Relaxed structures: Sn3Ge3Si2

In Sn3Ge3Si2, one Sn atom in 12 (next to 3 Ge and 1 Sn) was replaced by Al, In or Sb. All runs used one cell of 32 atoms, in which the atoms and the lattice relaxed.

Sn3Ge3Si2 (Pm), relaxed in r2SCAN:
{"group": "Pm", "cell": {"a": 7.302, "b": 4.208, "c": 7.305, "beta": 109.48}, "sites": [["Ge", "1a", 0.014, 0, 0.9924], ["Ge", "1a", 0.879, 0, 0.6387], ["Ge", "1b", 0.4832, 0.5, 0.9935], ["Si", "1a", 0.369, 0, 0.11], ["Si", "1b", 0.3799, 0.5, 0.6408], ["Sn", "1a", 0.4957, 0, 0.4997], ["Sn", "1b", 0.0083, 0.5, 0.5135], ["Sn", "1b", 0.8709, 0.5, 0.1115]]}

Sn3Ge3Si2 (Pm), relaxed in PBEsol:
{"group": "Pm", "cell": {"a": 7.281, "b": 4.2, "c": 7.286, "beta": 109.47}, "sites": [["Ge", "1a", 0.0145, 0, 0.9929], ["Ge", "1a", 0.8786, 0, 0.6385], ["Ge", "1b", 0.4828, 0.5, 0.9939], ["Si", "1a", 0.3698, 0, 0.1104], ["Si", "1b", 0.3803, 0.5, 0.6407], ["Sn", "1a", 0.4951, 0, 0.499], ["Sn", "1b", 0.0084, 0.5, 0.5132], ["Sn", "1b", 0.8705, 0.5, 0.1113]]}

Al substituting for Sn (next to 3 Ge and 1 Sn) in Sn3Ge3Si2 (Pm), 1 in 12, relaxed in r2SCAN:
32
Lattice="4.8521 0 6.8704 -7.2776 8.3522 -0.0004 -7.2776 -8.3522 -0.0004" pbc="T T T"
Ge -4.924 -4.213 0.822
Ge -12.202 0.037 0.822
Ge -4.991 -0.002 0.833
Ge -4.991 4.178 0.833
Sn -8.4 -6.264 0.893
Sn -8.383 -2.065 0.883
Al -8.375 2.088 0.924
Sn -8.383 6.241 0.883
Ge -8.48 2.088 3.443
Sn -4.851 -4.172 3.459
Ge -8.492 -2.09 3.548
Ge -1.215 -2.086 3.549
Sn -4.862 0.02 3.467
Sn 2.426 -0.004 3.459
Sn -4.862 4.156 3.467
Ge -1.215 2.088 3.556
Si -2.317 -4.199 4.316
Si -6.174 -2.084 4.261
Si 1.104 -2.092 4.261
Si -9.595 0.023 4.316
Si -6.206 2.088 4.292
Si 1.106 2.088 4.262
Si -2.34 0 4.358
Si -2.34 4.176 4.358
Ge -2.32 -4.173 6.754
Sn -6.141 -2.093 6.817
Sn 1.137 -2.083 6.817
Ge -9.598 -0.003 6.754
Ge -2.402 0.11 6.794
Sn -5.984 2.088 6.843
Sn 1.128 2.088 6.818
Ge -2.402 4.066 6.794

Al substituting for Sn (next to 3 Ge and 1 Sn) in Sn3Ge3Si2 (Pm), 1 in 12, relaxed in PBEsol:
32
Lattice="4.838 0 6.8562 -7.2569 8.3312 0 -7.2569 -8.3312 0" pbc="T T T"
Ge -4.907 -4.205 0.824
Ge -12.164 0.04 0.824
Ge -4.979 -0.003 0.833
Ge -4.979 4.169 0.833
Sn -8.376 -6.248 0.892
Sn -8.356 -2.058 0.883
Al -8.348 2.083 0.932
Sn -8.356 6.224 0.883
Ge -8.461 2.083 3.442
Sn -4.836 -4.161 3.455
Ge -8.472 -2.083 3.541
Ge -1.215 -2.082 3.541
Sn -4.847 0.021 3.462
Sn 2.421 -0.004 3.455
Ge -1.216 2.083 3.548
Sn -4.847 4.144 3.462
Si -2.313 -4.189 4.306
Si -6.156 -2.077 4.252
Si 1.101 -2.089 4.252
Si -9.57 0.023 4.306
Si -2.335 0 4.344
Si -6.189 2.083 4.286
Si 1.103 2.083 4.252
Si -2.335 4.166 4.344
Ge -2.316 -4.162 6.738
Ge -9.573 -0.003 6.738
Sn -6.12 -2.087 6.803
Sn 1.137 -2.079 6.803
Ge -2.401 0.113 6.774
Sn -5.958 2.083 6.83
Sn 1.125 2.083 6.803
Ge -2.401 4.052 6.774

In substituting for Sn (next to 3 Ge and 1 Sn) in Sn3Ge3Si2 (Pm), 1 in 12, relaxed in r2SCAN:
32
Lattice="4.8594 0 6.8977 -7.3034 8.3794 0.0101 -7.3034 -8.3794 0.0101" pbc="T T T"
Ge -4.971 -4.208 0.844
Ge -4.973 -0.012 0.841
Ge -4.973 4.202 0.841
Sn -8.434 -6.285 0.909
Sn -8.418 -2.06 0.902
Ge -12.274 0.018 0.854
In -8.416 2.095 0.948
Sn -8.418 6.25 0.902
Sn -4.878 -4.186 3.488
Sn -4.886 0.014 3.486
Sn 2.426 -0.003 3.478
Sn -4.886 4.175 3.486
Ge -8.52 -2.078 3.569
Ge -1.217 -2.112 3.559
Ge -8.534 2.095 3.573
Ge -1.22 2.095 3.566
Si -6.2 -2.089 4.292
Si 1.104 -2.101 4.282
Si -6.226 2.095 4.318
Si 1.105 2.095 4.281
Si -2.343 -4.204 4.374
Si -9.646 0.014 4.384
Si -2.341 -0.014 4.35
Si -2.341 4.204 4.35
Ge -2.364 -4.178 6.812
Sn 1.14 -2.11 6.844
Ge -9.668 -0.012 6.822
Ge -2.354 0.036 6.78
Sn 1.126 2.095 6.843
Ge -2.354 4.154 6.78
Sn -6.163 -2.08 6.854
Sn -6.12 2.095 6.868

In substituting for Sn (next to 3 Ge and 1 Sn) in Sn3Ge3Si2 (Pm), 1 in 12, relaxed in PBEsol:
32
Lattice="4.8435 0 6.8828 -7.2813 8.3595 0.0114 -7.2813 -8.3595 0.0114" pbc="T T T"
Ge -4.954 -4.2 0.847
Ge -4.959 -0.014 0.842
Ge -4.959 4.193 0.842
Sn -8.408 -6.27 0.91
Sn -8.389 -2.052 0.904
Ge -12.235 0.02 0.858
Sn -8.389 6.232 0.904
In -8.387 2.09 0.956
Sn -4.862 -4.176 3.485
Sn -4.871 0.015 3.483
Sn 2.419 -0.004 3.474
Sn -4.871 4.165 3.483
Ge -8.5 -2.072 3.563
Ge -1.219 -2.107 3.552
Ge -8.513 2.09 3.569
Ge -1.222 2.09 3.558
Si -6.182 -2.084 4.284
Si 1.1 -2.096 4.272
Si -2.336 -0.014 4.336
Si -6.208 2.09 4.311
Si 1.101 2.09 4.27
Si -2.336 4.194 4.336
Si -2.338 -4.193 4.363
Si -9.619 0.013 4.374
Ge -2.361 -4.166 6.795
Sn -6.142 -2.074 6.84
Sn 1.139 -2.106 6.829
Ge -9.643 -0.013 6.807
Ge -2.352 0.042 6.761
Sn 1.122 2.09 6.828
Ge -2.352 4.138 6.761
Sn -6.093 2.09 6.856

Sb substituting for Sn (next to 3 Ge and 1 Sn) in Sn3Ge3Si2 (Pm), 1 in 12, relaxed in r2SCAN:
32
Lattice="4.864 0 6.9109 -7.2989 8.452 0.002 -7.2989 -8.452 0.002" pbc="T T T"
Ge -4.96 0.016 0.838
Ge -4.96 4.21 0.838
Sn -8.416 -6.339 0.901
Ge -4.94 -4.205 0.854
Sn -8.436 -2.13 0.915
Ge -12.239 -0.021 0.856
Sb -8.424 2.113 0.886
Sn -8.436 6.356 0.915
Sn -4.871 -4.228 3.501
Sn -4.877 -0.013 3.485
Sn 2.428 0.002 3.499
Sn -4.877 4.239 3.485
Ge -8.518 -2.117 3.593
Ge -1.219 -2.109 3.591
Ge -8.52 2.113 3.642
Ge -1.212 2.113 3.574
Si -6.189 -2.118 4.284
Si 1.11 -2.108 4.282
Si -2.34 0.014 4.338
Si -6.163 2.113 4.263
Si 1.113 2.113 4.283
Si -2.34 4.212 4.338
Si -2.338 -4.207 4.37
Si -9.637 -0.019 4.372
Ge -2.332 -4.23 6.814
Sn -6.167 -2.129 6.845
Sn 1.131 -2.097 6.843
Ge -9.631 0.004 6.816
Ge -2.343 -0.038 6.784
Sn -6.214 2.113 6.829
Sn 1.146 2.113 6.845
Ge -2.343 4.264 6.784

Sb substituting for Sn (next to 3 Ge and 1 Sn) in Sn3Ge3Si2 (Pm), 1 in 12, relaxed in PBEsol:
32
Lattice="4.8538 0 6.8942 -7.2795 8.4305 -0.0008 -7.2795 -8.4305 -0.0008" pbc="T T T"
Ge -4.946 0.018 0.839
Ge -4.946 4.197 0.839
Sn -8.392 -6.323 0.897
Ge -4.924 -4.192 0.853
Sn -8.414 -2.131 0.911
Ge -12.203 -0.023 0.852
Sb -8.403 2.108 0.882
Sn -8.414 6.346 0.911
Sn -4.855 -4.218 3.493
Sn -4.859 -0.015 3.477
Sn 2.425 0.003 3.494
Sn -4.859 4.23 3.477
Ge -8.499 -2.115 3.582
Ge -1.219 -2.1 3.583
Ge -8.499 2.108 3.625
Ge -1.212 2.108 3.566
Si -6.142 2.108 4.245
Si -6.171 -2.114 4.267
Si 1.109 -2.101 4.268
Si -9.611 -0.019 4.35
Si -2.335 0.015 4.326
Si 1.111 2.108 4.269
Si -2.335 4.2 4.326
Si -2.331 -4.197 4.351
Ge -2.32 -4.222 6.789
Sn -6.147 -2.127 6.822
Sn 1.132 -2.088 6.822
Ge -9.6 0.006 6.788
Ge -2.337 -0.041 6.767
Sn -6.194 2.108 6.807
Sn 1.149 2.108 6.825
Ge -2.337 4.256 6.767
